Computed properties of Lu4Sb3Se (Pmm2)

This crystal was modelled from Sc4Sb3Se (Pmm2) by replacing Sc by Lu.

VASP relaxed the cell in r2SCAN, with PBE PAW potentials (Se, Sb, Lu), a 500 eV cutoff, Gaussian smearing of 0.1 eV. A copy was also relaxed with PBEsol (VASP) and the machine-learned potential PET-OMat-S.

Computing times, on virtual CPUs of a shared AMD EPYC server
Method | k-points | One run
r2SCAN (VASP) | 9×5×5 | not given
r2SCAN (GPAW) | 9×5×5 | 8.1 min on 8 CPUs
PBEsol (VASP) | 9×5×5 | not given
PET-OMat-S | n/a | under 1 s on 1 CPU
One run is the wall time to compute the 8-atom cell from scratch, at fixed geometry with those k-points, plus any analysis of its bands, orbitals and charges, which differs between methods.

The density of states is a broadened average over interpolated bands, and can be 20% or more from the value at the Fermi level itself.

The crystal is orthorhombic, Pmm2 (No. 25), with a = 4.234 Å, b = 7.078 Å, c = 7.331 Å. Its sites are Lu 2g (0, 0.252, 0.997), 2h (1/2, 0.251, 0.491); Se 1d (1/2, 1/2, 0.161); Sb 1a (0, 0, 0.326), 1b (0, 1/2, 0.661), 1c (1/2, 0, 0.829).

Property | r2SCAN | PBEsol | PET-OMat-S
Formation energy (eV/atom) | −1.329 | −1.131 | −1.117
Volume per atom (Å³) | 27.46 | 26.48 | 27.78
Bulk modulus (GPa) | n/a | n/a | 60
Density of states at E_F (states/eV per atom) | 0.31 | 0.33 | n/a

It has no band gap in r2SCAN, and the states at the Fermi level are mainly Lu d. mBEEF in the program VASP has no result, as its relaxation didn't settle in 14 steps.

At 0 K, PET-OMat-S finds no imaginary vibration in a supercell of 16 atoms.